Relaxed structures: Mn6InGaC2

One point defect at a time was put into Mn6InGaC2: Ga vacancy; In vacancy. The perfect cell has 40 atoms. Its lattice was held, and the atoms relaxed.

Mn6InGaC2 (Fm-3m), spin-polarized, relaxed in PBEsol (Quantum ESPRESSO):
{"group": "Fm-3m", "cell": {"a": 7.621}, "sites": [["C", "8c", 0.25, 0.25, 0.25], ["Ga", "4b", 0, 0, 0.5], ["In", "4a", 0, 0, 0], ["Mn", "24d", 0, 0.25, 0.25]]}

A neutral Ga vacancy in Mn6InGaC2 (Fm-3m), 40-atom cell, spin-polarized, relaxed in PBEsol (Quantum ESPRESSO):
{"group": "Pm-3m", "cell": {"a": 7.621}, "sites": [["C", "8g", 0.2499, 0.2499, 0.2499], ["Ga", "3c", 0, 0.5, 0.5], ["In", "1b", 0.5, 0.5, 0.5], ["In", "3d", 0, 0, 0.5], ["Mn", "12i", 0, 0.2613, 0.2613], ["Mn", "12j", 0.2542, 0.2542, 0.5]]}

A neutral In vacancy in Mn6InGaC2 (Fm-3m), 40-atom cell, spin-polarized, relaxed in PBEsol (Quantum ESPRESSO):
{"group": "Pm-3m", "cell": {"a": 7.621}, "sites": [["C", "8g", 0.2492, 0.2492, 0.2492], ["Ga", "1a", 0, 0, 0], ["Ga", "3c", 0, 0.5, 0.5], ["In", "3d", 0, 0, 0.5], ["Mn", "12i", 0, 0.2471, 0.2471], ["Mn", "12j", 0.2512, 0.2512, 0.5]]}
